Relaxed structures: ZnIn2S4

In ZnIn2S4, every Zn atom was replaced by Mg or Cu. Each began in the structure of ZnIn2S4, and the atoms and the lattice relaxed within its symmetry.

ZnIn2S4 (P63mc), relaxed in vdW-DF (SIESTA):
{"group": "P6_3mc", "cell": {"a": 4.002, "c": 25.253}, "sites": [["In", "2b", "1/3", "2/3", 0.2435], ["In", "2b", "1/3", "2/3", 0.9055], ["S", "2a", 0, 0, 0.1925], ["S", "2a", 0, 0, 0.4493], ["S", "2b", "1/3", "2/3", 0.066], ["S", "2b", "1/3", "2/3", 0.8059], ["Zn", "2a", 0, 0, 0.0868]]}

MgIn2S4 (P63mc), relaxed in vdW-DF (SIESTA):
{"group": "P6_3mc", "cell": {"a": 4.105, "c": 24.643}, "sites": [["In", "2b", "1/3", "2/3", 0.2449], ["In", "2b", "1/3", "2/3", 0.9095], ["Mg", "2a", 0, 0, 0.0838], ["S", "2a", 0, 0, 0.1936], ["S", "2a", 0, 0, 0.4499], ["S", "2b", "1/3", "2/3", 0.0613], ["S", "2b", "1/3", "2/3", 0.8065]]}

CuIn2S4 (P63mc), spin-polarized, relaxed in vdW-DF (SIESTA):
{"group": "P6_3mc", "cell": {"a": 3.954, "c": 25.386}, "sites": [["Cu", "2a", 0, 0, 0.0901], ["In", "2b", "1/3", "2/3", 0.2421], ["In", "2b", "1/3", "2/3", 0.904], ["S", "2a", 0, 0, 0.1901], ["S", "2a", 0, 0, 0.4497], ["S", "2b", "1/3", "2/3", 0.0684], ["S", "2b", "1/3", "2/3", 0.8051]]}
